Relaxed structures: Nb3AsTe3

In Nb3AsTe3, one As atom in 6 was replaced by Ge, Sn or Pb. All runs used one cell of 42 atoms, in which the atoms and the lattice relaxed.

Ge substituting for As in Nb3AsTe3 (P63/m), 1 in 6, relaxed in r2SCAN:
{"group": "P-6", "cell": {"a": 10.5, "c": 10.752}, "sites": [["As", "1d", "1/3", "2/3", 0.5], ["As", "2g", 0, 0, 0.3327], ["As", "2h", "1/3", "2/3", 0.1667], ["Ge", "1a", 0, 0, 0], ["Nb", "3j", 0.1711, 0.4592, 0], ["Nb", "3k", 0.045, 0.8374, 0.5], ["Nb", "6l", 0.0446, 0.8366, 0.1661], ["Nb", "6l", 0.1709, 0.4596, 0.3338], ["Te", "3j", 0.3879, 0.3854, 0], ["Te", "3k", 0.3355, 0.054, 0.5], ["Te", "6l", 0.3346, 0.0535, 0.1665], ["Te", "6l", 0.3877, 0.3854, 0.3335]]}

Ge substituting for As in Nb3AsTe3 (P63/m), 1 in 6, relaxed in PBEsol:
{"group": "P-6", "cell": {"a": 10.385, "c": 10.574}, "sites": [["As", "1d", "1/3", "2/3", 0.5], ["As", "2g", 0, 0, 0.3328], ["As", "2h", "1/3", "2/3", 0.1667], ["Ge", "1a", 0, 0, 0], ["Nb", "3j", 0.1705, 0.4593, 0], ["Nb", "3k", 0.0441, 0.837, 0.5], ["Nb", "6l", 0.0442, 0.8358, 0.1669], ["Nb", "6l", 0.1705, 0.4596, 0.3336], ["Te", "3j", 0.3909, 0.3881, 0], ["Te", "3k", 0.3358, 0.0571, 0.5], ["Te", "6l", 0.335, 0.0568, 0.1665], ["Te", "6l", 0.3912, 0.3884, 0.3336]]}

Ge substituting for As in Nb3AsTe3 (P63/m), 1 in 6, relaxed in HSE06:
{"group": "P-6", "cell": {"a": 10.437, "c": 10.605}, "sites": [["As", "1d", "1/3", "2/3", 0.5], ["As", "2g", 0, 0, 0.3328], ["As", "2h", "1/3", "2/3", 0.1667], ["Ge", "1a", 0, 0, 0], ["Nb", "3j", 0.1705, 0.4575, 0], ["Nb", "3k", 0.0461, 0.8368, 0.5], ["Nb", "6l", 0.0459, 0.8359, 0.1666], ["Nb", "6l", 0.1703, 0.4577, 0.3338], ["Te", "3j", 0.3901, 0.3873, 0], ["Te", "3k", 0.3359, 0.0562, 0.5], ["Te", "6l", 0.3349, 0.0558, 0.1665], ["Te", "6l", 0.3901, 0.3874, 0.3335]]}

Sn substituting for As in Nb3AsTe3 (P63/m), 1 in 6, relaxed in r2SCAN:
{"group": "P-6", "cell": {"a": 10.518, "c": 10.854}, "sites": [["As", "1d", "1/3", "2/3", 0.5], ["As", "2g", 0, 0, 0.3357], ["As", "2h", "1/3", "2/3", 0.1671], ["Nb", "3j", 0.1711, 0.4627, 0], ["Nb", "3k", 0.0423, 0.8341, 0.5], ["Nb", "6l", 0.0438, 0.8299, 0.178], ["Nb", "6l", 0.1737, 0.4591, 0.3354], ["Sn", "1a", 0, 0, 0], ["Te", "3j", 0.0004, 0.6159, 0], ["Te", "3k", 0.3324, 0.0509, 0.5], ["Te", "6l", 0.3312, 0.0496, 0.1682], ["Te", "6l", 0.3942, 0.3894, 0.3367]]}

Sn substituting for As in Nb3AsTe3 (P63/m), 1 in 6, relaxed in PBEsol:
{"group": "P-6", "cell": {"a": 10.403, "c": 10.665}, "sites": [["As", "1d", "1/3", "2/3", 0.5], ["As", "2g", 0, 0, 0.3354], ["As", "2h", "1/3", "2/3", 0.1669], ["Nb", "3j", 0.1707, 0.4612, 0], ["Nb", "3k", 0.0417, 0.8336, 0.5], ["Nb", "6l", 0.0429, 0.8288, 0.1775], ["Nb", "6l", 0.1734, 0.4596, 0.3355], ["Sn", "1a", 0, 0, 0], ["Te", "3j", 0.3885, 0.3875, 0], ["Te", "3k", 0.3328, 0.0538, 0.5], ["Te", "6l", 0.3313, 0.0526, 0.1681], ["Te", "6l", 0.3973, 0.3924, 0.3367]]}

Sn substituting for As in Nb3AsTe3 (P63/m), 1 in 6, relaxed in HSE06:
{"group": "P-6", "cell": {"a": 10.443, "c": 10.715}, "sites": [["As", "1d", "1/3", "2/3", 0.5], ["As", "2g", 0, 0, 0.335], ["As", "2h", "1/3", "2/3", 0.1665], ["Nb", "3j", 0.1699, 0.4592, 0], ["Nb", "3k", 0.043, 0.8336, 0.5], ["Nb", "6l", 0.0449, 0.8285, 0.1765], ["Nb", "6l", 0.1728, 0.4577, 0.3349], ["Sn", "1a", 0, 0, 0], ["Te", "3j", 0.3884, 0.3878, 0], ["Te", "3k", 0.3323, 0.0528, 0.5], ["Te", "6l", 0.3311, 0.0521, 0.1682], ["Te", "6l", 0.3958, 0.3914, 0.3366]]}

Pb substituting for As in Nb3AsTe3 (P63/m), 1 in 6, relaxed in r2SCAN:
{"group": "P-6", "cell": {"a": 10.523, "c": 10.9}, "sites": [["As", "1d", "1/3", "2/3", 0.5], ["As", "2g", 0, 0, 0.3371], ["As", "2h", "1/3", "2/3", 0.1674], ["Nb", "3j", 0.1711, 0.465, 0], ["Nb", "3k", 0.0414, 0.8328, 0.5], ["Nb", "6l", 0.0434, 0.8287, 0.1829], ["Nb", "6l", 0.1747, 0.459, 0.3361], ["Pb", "1a", 0, 0, 0], ["Te", "3j", 0.0021, 0.6193, 0], ["Te", "3k", 0.3316, 0.0497, 0.5], ["Te", "6l", 0.3306, 0.0482, 0.1689], ["Te", "6l", 0.3961, 0.3904, 0.3378]]}

Pb substituting for As in Nb3AsTe3 (P63/m), 1 in 6, relaxed in PBEsol:
{"group": "P-6", "cell": {"a": 10.407, "c": 10.706}, "sites": [["As", "1d", "1/3", "2/3", 0.5], ["As", "2g", 0, 0, 0.3367], ["As", "2h", "1/3", "2/3", 0.167], ["Nb", "3j", 0.1706, 0.4623, 0], ["Nb", "3k", 0.0409, 0.8323, 0.5], ["Nb", "6l", 0.0426, 0.8274, 0.1816], ["Nb", "6l", 0.1745, 0.4597, 0.3361], ["Pb", "1a", 0, 0, 0], ["Te", "3j", 0.3863, 0.3863, 0], ["Te", "3k", 0.332, 0.0526, 0.5], ["Te", "6l", 0.3306, 0.0514, 0.1689], ["Te", "6l", 0.3991, 0.3935, 0.3376]]}

Pb substituting for As in Nb3AsTe3 (P63/m), 1 in 6, relaxed in HSE06:
{"group": "P-6", "cell": {"a": 10.446, "c": 10.768}, "sites": [["As", "1d", "1/3", "2/3", 0.5], ["As", "2g", 0, 0, 0.3365], ["As", "2h", "1/3", "2/3", 0.1668], ["Nb", "3j", 0.1697, 0.4619, 0], ["Nb", "3k", 0.042, 0.8325, 0.5], ["Nb", "6l", 0.0444, 0.8275, 0.1815], ["Nb", "6l", 0.1739, 0.4578, 0.3358], ["Pb", "1a", 0, 0, 0], ["Te", "3j", 0.0016, 0.6155, 0], ["Te", "3k", 0.3316, 0.0516, 0.5], ["Te", "6l", 0.3305, 0.0505, 0.1692], ["Te", "6l", 0.3974, 0.3923, 0.3377]]}
